Relaxed structures: PdCu3Au

Hydrostatic pressure was applied to PdCu3Au. The atoms and the lattice relaxed at each pressure.

PdCu3Au (Cm), relaxed in PBEsol (VASP):
{"group": "Cm", "cell": {"a": 8.234, "b": 3.79, "c": 5.823, "beta": 133.31}, "sites": [["Au", "2a", 0.1935, 0, 0.6006], ["Cu", "2a", 0.1016, 0.5, 0.8044], ["Cu", "2a", 0.2953, 0.5, 0.3899], ["Cu", "2a", 0.4019, 0, 0.2055], ["Pd", "2a", 0.0077, 0, 0.9996]]}

PdCu3Au (Cm), at 4 GPa, relaxed in r2SCAN (VASP):
{"group": "Cm", "cell": {"a": 8.196, "b": 3.797, "c": 5.794, "beta": 132.97}, "sites": [["Au", "2a", 0.1931, 0, 0.6011], ["Cu", "2a", 0.1017, 0.5, 0.8047], ["Cu", "2a", 0.2945, 0.5, 0.3882], ["Cu", "2a", 0.4026, 0, 0.2069], ["Pd", "2a", 0.0081, 0, 0.9992]]}

PdCu3Au (Cm), at 4 GPa, relaxed in PBEsol (VASP):
{"group": "Cm", "cell": {"a": 8.165, "b": 3.767, "c": 5.771, "beta": 133.21}, "sites": [["Au", "2a", 0.1936, 0, 0.6009], ["Cu", "2a", 0.1016, 0.5, 0.8043], ["Cu", "2a", 0.2951, 0.5, 0.3893], ["Cu", "2a", 0.4021, 0, 0.2062], ["Pd", "2a", 0.0075, 0, 0.9993]]}

PdCu3Au (Cm), at 8 GPa, relaxed in r2SCAN (VASP):
{"group": "Cm", "cell": {"a": 8.13, "b": 3.777, "c": 5.744, "beta": 132.86}, "sites": [["Au", "2a", 0.1933, 0, 0.6013], ["Cu", "2a", 0.1017, 0.5, 0.8046], ["Cu", "2a", 0.2943, 0.5, 0.3876], ["Cu", "2a", 0.4028, 0, 0.2076], ["Pd", "2a", 0.0079, 0, 0.9988]]}

PdCu3Au (Cm), at 8 GPa, relaxed in PBEsol (VASP):
{"group": "Cm", "cell": {"a": 8.102, "b": 3.748, "c": 5.724, "beta": 133.11}, "sites": [["Au", "2a", 0.1938, 0, 0.6011], ["Cu", "2a", 0.1016, 0.5, 0.8042], ["Cu", "2a", 0.2949, 0.5, 0.3887], ["Cu", "2a", 0.4024, 0, 0.207], ["Pd", "2a", 0.0074, 0, 0.999]]}

PdCu3Au (Cm), at 12 GPa, relaxed in r2SCAN (VASP):
{"group": "Cm", "cell": {"a": 8.073, "b": 3.756, "c": 5.701, "beta": 132.78}, "sites": [["Au", "2a", 0.1934, 0, 0.6015], ["Cu", "2a", 0.1017, 0.5, 0.8046], ["Cu", "2a", 0.2942, 0.5, 0.3873], ["Cu", "2a", 0.403, 0, 0.2082], ["Pd", "2a", 0.0077, 0, 0.9985]]}

PdCu3Au (Cm), at 12 GPa, relaxed in PBEsol (VASP):
{"group": "Cm", "cell": {"a": 8.043, "b": 3.731, "c": 5.68, "beta": 133.0}, "sites": [["Au", "2a", 0.1939, 0, 0.6014], ["Cu", "2a", 0.1015, 0.5, 0.8042], ["Cu", "2a", 0.2946, 0.5, 0.3881], ["Cu", "2a", 0.4027, 0, 0.2076], ["Pd", "2a", 0.0072, 0, 0.9987]]}
